Relaxed structures: Ga3AlB4N8

The amount of Si in Ga3AlB4N8 was varied, by putting it in place of one B atom (site 2 of 4) in cells of 48 and 16 atoms. In each cell the atoms and the lattice relaxed.

Si substituting for B (site 2 of 4) in Ga3AlB4N8 (P3m1), 8.33% Si, spin-polarized, relaxed in r2SCAN:
{"group": "P31m", "cell": {"a": 5.007, "c": 19.166}, "sites": [["Al", "1a", 0, 0, 0.7422], ["Al", "2b", "1/3", "2/3", 0.7453], ["B", "1a", 0, 0, 0.0018], ["B", "2b", "1/3", "2/3", 0.0017], ["B", "2b", "1/3", "2/3", 0.5068], ["B", "3c", 0, 0.3332, 0.1101], ["B", "3c", 0, 0.3536, 0.6193], ["Ga", "1a", 0, 0, 0.2394], ["Ga", "2b", "1/3", "2/3", 0.2388], ["Ga", "3c", 0, 0.3326, 0.881], ["Ga", "3c", 0, 0.3386, 0.3816], ["N", "1a", 0, 0, 0.137], ["N", "1a", 0, 0, 0.425], ["N", "1a", 0, 0, 0.6428], ["N", "1a", 0, 0, 0.9228], ["N", "2b", "1/3", "2/3", 0.1369], ["N", "2b", "1/3", "2/3", 0.4294], ["N", "2b", "1/3", "2/3", 0.6463], ["N", "2b", "1/3", "2/3", 0.9225], ["N", "3c", 0, 0.3315, 0.7806], ["N", "3c", 0, 0.3334, 0.0294], ["N", "3c", 0, 0.3342, 0.2829], ["N", "3c", 0, 0.3572, 0.5383], ["Si", "1a", 0, 0, 0.514]]}

Si substituting for B (site 2 of 4) in Ga3AlB4N8 (P3m1), 8.33% Si, spin-polarized, relaxed in PBEsol (doubtful):
{"group": "P31m", "cell": {"a": 4.991, "c": 19.181}, "sites": [["Al", "1a", 0, 0, 0.7418], ["Al", "2b", "1/3", "2/3", 0.7451], ["B", "1a", 0, 0, 0.0025], ["B", "2b", "1/3", "2/3", 0.0024], ["B", "2b", "1/3", "2/3", 0.5067], ["B", "3c", 0, 0.3332, 0.1105], ["B", "3c", 0, 0.3527, 0.6187], ["Ga", "1a", 0, 0, 0.2392], ["Ga", "2b", "1/3", "2/3", 0.2385], ["Ga", "3c", 0, 0.3327, 0.8811], ["Ga", "3c", 0, 0.3389, 0.3813], ["N", "1a", 0, 0, 0.1371], ["N", "1a", 0, 0, 0.4246], ["N", "1a", 0, 0, 0.6411], ["N", "1a", 0, 0, 0.9237], ["N", "2b", "1/3", "2/3", 0.1369], ["N", "2b", "1/3", "2/3", 0.429], ["N", "2b", "1/3", "2/3", 0.6456], ["N", "2b", "1/3", "2/3", 0.9235], ["N", "3c", 0, 0.3311, 0.7813], ["N", "3c", 0, 0.3333, 0.03], ["N", "3c", 0, 0.3344, 0.2829], ["N", "3c", 0, 0.3614, 0.5377], ["Si", "1a", 0, 0, 0.514]]}

Si substituting for B (site 2 of 4) in Ga3AlB4N8 (P3m1), 25% Si, spin-polarized, relaxed in r2SCAN (doubtful):
16
Lattice="2.905 0 0 -1.4525 2.5158 0 0 0 19.5875" pbc="T T T"
N 0 1.677 1.483
Ga 1.452 0.839 2.272
N 1.452 0.839 4.19
Al 0 1.677 4.887
N 0 1.677 6.789
B 1.452 0.839 7.308
N 1.452 0.839 8.861
Si 0 1.677 9.674
N 0 1.677 11.394
Ga 1.452 0.839 12.295
N 1.452 0.839 14.199
Ga 0 1.677 15.015
N 0 1.677 16.964
B 1.452 0.839 17.479
N 1.452 0.839 19.024
B 0 1.677 19.556

Si substituting for B (site 2 of 4) in Ga3AlB4N8 (P3m1), 25% Si, spin-polarized, relaxed in PBEsol:
16
Lattice="2.8974 0 0 -1.4487 2.5092 0 0 0 19.6244" pbc="T T T"
N 0 1.673 1.477
Ga 1.449 0.836 2.276
N 1.449 0.836 4.192
Al 0 1.673 4.9
N 0 1.673 6.812
B 1.449 0.836 7.319
N 1.449 0.836 8.874
Si 0 1.673 9.688
N 0 1.673 11.397
Ga 1.449 0.836 12.327
N 1.449 0.836 14.231
Ga 0 1.673 15.056
N 0 1.673 17.008
B 1.449 0.836 17.512
N 1.449 0.836 19.06
B 0 1.673 19.584
